Relaxed structures: Cs2AgInCl6

One point defect at a time was put into Cs2AgInCl6: Cl vacancy; Cs vacancy. The perfect cell has 30 atoms. Its lattice was held, and the atoms relaxed.

A neutral Cl vacancy in Cs2AgInCl6 (Fm-3m), 30-atom cell, relaxed in PBEsol (VASP):
29
Lattice="0 -5.1901 -5.1901 0 -5.1901 5.1901 -15.5702 0 -5.1901" pbc="T T T"
Cl -15.406 -5.19 -7.832
Cl -10.494 -5.19 -7.785
Cl -15.406 -7.832 -5.19
Cl -10.494 -7.785 -5.19
Cl -12.956 -5.19 -5.19
In -10.45 -5.19 -5.19
Cl -7.924 -5.19 -5.19
Ag -5.294 -5.19 -5.19
Cl -2.631 -5.19 -5.19
In -0.148 -5.19 -5.19
Cl -10.494 -2.596 -5.19
Cl -15.406 -2.548 -5.19
Cs -12.962 -7.785 -2.595
Cs -7.778 -7.785 -2.595
Cs -2.6 -7.785 -2.595
Cl -10.494 -5.19 -2.596
Cs -12.962 -2.595 -2.595
Cs -7.778 -2.595 -2.595
Cs -2.6 -2.595 -2.595
Cl -15.406 -5.19 -2.548
Cl -5.171 -5.19 -2.549
Cl -5.171 -7.739 0
Ag -10.276 -5.19 0
Cl -7.682 -5.19 0
In -5.153 -5.19 0
Cl -2.602 -5.19 0
Ag -0.004 -5.19 0
Cl -5.171 -2.641 0
Cl -5.171 -5.19 2.549

A neutral Cs vacancy in Cs2AgInCl6 (Fm-3m), 30-atom cell, spin-polarized, relaxed in PBEsol (VASP):
{"group": "I-4m2", "cell": {"a": 7.34, "c": 31.14}, "sites": [["Ag", "2b", 0, 0, 0.5], ["Ag", "4e", 0, 0, 0.1687], ["Cl", "4e", 0, 0, 0.0807], ["Cl", "4e", 0, 0, 0.253], ["Cl", "4e", 0, 0, 0.4154], ["Cl", "8g", 0.2452, 0.2452, 0], ["Cl", "16j", 0.2419, 0.2506, 0.3363], ["Cs", "2c", 0, 0.5, 0.25], ["Cs", "4f", 0, 0.5, 0.0834], ["Cs", "4f", 0, 0.5, 0.5859], ["In", "2a", 0, 0, 0], ["In", "4e", 0, 0, 0.3323]]}
